Relaxed structures: TiAlRu2

In TiAlRu2, one Ru atom in 16 was replaced by Mn, Fe or Ag. All runs used one cell of 32 atoms, in which the atoms and the lattice relaxed.

Mn substituting for Ru in TiAlRu2 (Fm-3m), 1 in 16, spin-polarized, relaxed in PBEsol (Quantum ESPRESSO):
{"group": "F-43m", "cell": {"a": 12.047}, "sites": [["Al", "16e", 0.124, 0.124, 0.624], ["Al", "16e", 0.1261, 0.1261, 0.1261], ["Mn", "4d", 0.25, 0.25, 0.75], ["Ru", "4a", 0, 0, 0], ["Ru", "4b", 0, 0, 0.5], ["Ru", "4c", 0.25, 0.25, 0.25], ["Ru", "24f", 0, 0, 0.2498], ["Ru", "24g", 0.0036, 0.25, 0.75], ["Ti", "16e", 0.1229, 0.1229, 0.8771], ["Ti", "16e", 0.1249, 0.1249, 0.3751]]}

Fe substituting for Ru in TiAlRu2 (Fm-3m), 1 in 16, spin-polarized, relaxed in PBEsol (Quantum ESPRESSO):
{"group": "F-43m", "cell": {"a": 12.03}, "sites": [["Al", "16e", 0.1253, 0.1253, 0.6253], ["Al", "16e", 0.1256, 0.1256, 0.1256], ["Fe", "4d", 0.25, 0.25, 0.75], ["Ru", "4a", 0, 0, 0], ["Ru", "4b", 0, 0, 0.5], ["Ru", "4c", 0.25, 0.25, 0.25], ["Ru", "24f", 0, 0, 0.2499], ["Ru", "24g", 0.0023, 0.25, 0.75], ["Ti", "16e", 0.1245, 0.1245, 0.8755], ["Ti", "16e", 0.1248, 0.1248, 0.3752]]}

Ag substituting for Ru in TiAlRu2 (Fm-3m), 1 in 16, relaxed in PBEsol (Quantum ESPRESSO):
{"group": "F-43m", "cell": {"a": 12.079}, "sites": [["Ag", "4d", 0.25, 0.25, 0.75], ["Al", "16e", 0.1223, 0.1223, 0.6223], ["Al", "16e", 0.1262, 0.1262, 0.1262], ["Ru", "4a", 0, 0, 0], ["Ru", "4b", 0, 0, 0.5], ["Ru", "4c", 0.25, 0.25, 0.25], ["Ru", "24f", 0, 0, 0.2496], ["Ru", "24g", 0.0014, 0.25, 0.75], ["Ti", "16e", 0.1207, 0.1207, 0.8793], ["Ti", "16e", 0.1251, 0.1251, 0.3749]]}
